Relaxed structures: Y2TaNbO8

In Y2TaNbO8, one Y atom in 4 (site 2 of 2) was replaced by Zr, Ba or Hf. All runs used one cell of 24 atoms, in which the atoms and the lattice relaxed.

Zr substituting for Y (site 2 of 2) in Y2TaNbO8 (C2), 1 in 4, spin-polarized, relaxed in PBE (VASP):
24
Lattice="-0.1489 -5.4743 -3.8517 -0.1489 5.4743 -3.8517 6.9476 0 0.014" pbc="T T T"
O 3.251 -0.324 -5.896
Ta 1.513 1.094 -5.774
Y 4.987 1.439 -5.767
O 6.723 -0.324 -5.638
O 0.138 2.335 -5.444
O 1.259 -2.334 -4.34
O 4.729 3.147 -4.195
O 5.127 -5.165 -3.975
O 1.702 0.437 -3.903
Y -0.131 4.037 -3.856
O 1.474 -5.038 -3.793
Y 3.307 -1.438 -3.841
Nb -0.146 -1.132 -3.847
Nb 3.322 4.342 -3.849
O 4.997 0.309 -3.708
O 5.394 -2.327 -3.487
O 1.917 3.14 -3.356
O 3.038 -3.139 -2.253
O 6.588 2.249 -2.243
O 0.057 -0.302 -2.046
Ta 5.136 1.063 -1.915
Zr 1.662 1.459 -1.922
O 3.268 -0.302 -1.799
O 3.684 2.249 -1.588

Ba substituting for Y (site 2 of 2) in Y2TaNbO8 (C2), 1 in 4, spin-polarized, relaxed in PBE (VASP):
24
Lattice="-0.124 -5.6292 -3.8616 -0.124 5.6292 -3.8616 7.4414 0 -0.0539" pbc="T T T"
O 1.354 0.305 -7.282
O 3.886 -0.502 -6.079
Ta 1.674 1.423 -5.806
Y 5.395 1.402 -5.833
O 6.904 -0.502 -5.587
O 4.064 -3.182 -5.443
O 0.062 2.327 -5.351
O 1.995 0.305 -4.33
O 5.13 3.257 -4.308
O 5.751 -5.219 -4.074
O 1.365 -2.284 -3.892
Y 3.651 -1.425 -3.905
Nb 7.23 -1.292 -3.88
O 2.107 3.345 -3.858
Y 7.264 4.205 -3.899
Nb 3.684 4.337 -3.924
O 5.163 0.41 -3.73
O 5.784 -2.373 -3.496
O 3.41 -3.302 -2.399
O 6.85 2.448 -2.361
O 7.317 -0.35 -2.224
Ta 5.519 1.163 -1.971
Ba 1.798 1.483 -1.944
O 3.721 -0.35 -1.718

Hf substituting for Y (site 2 of 2) in Y2TaNbO8 (C2), 1 in 4, spin-polarized, relaxed in PBE (VASP):
24
Lattice="-0.1461 -5.4662 -3.8427 -0.1461 5.4662 -3.8427 6.9407 0 0.0089" pbc="T T T"
O 3.245 -0.32 -5.885
Ta 1.516 1.097 -5.762
Y 4.986 1.435 -5.757
O -0.213 -0.32 -5.639
O 0.141 2.339 -5.438
O 1.266 -2.336 -4.346
O 4.729 3.134 -4.18
O 5.121 -5.164 -3.972
O 1.705 0.456 -3.882
O 1.473 -5.011 -3.798
Y 3.306 -1.434 -3.835
Nb -0.137 -1.135 -3.834
Y -0.128 4.032 -3.846
Nb 3.315 4.331 -3.847
O 4.998 0.302 -3.7
O 5.39 -2.332 -3.492
O 1.912 3.13 -3.335
O 3.037 -3.127 -2.243
O 6.601 2.232 -2.241
O 0.075 -0.299 -2.036
Ta 5.132 1.067 -1.915
Hf 1.662 1.456 -1.919
O 3.249 -0.299 -1.802
O 3.664 2.232 -1.588
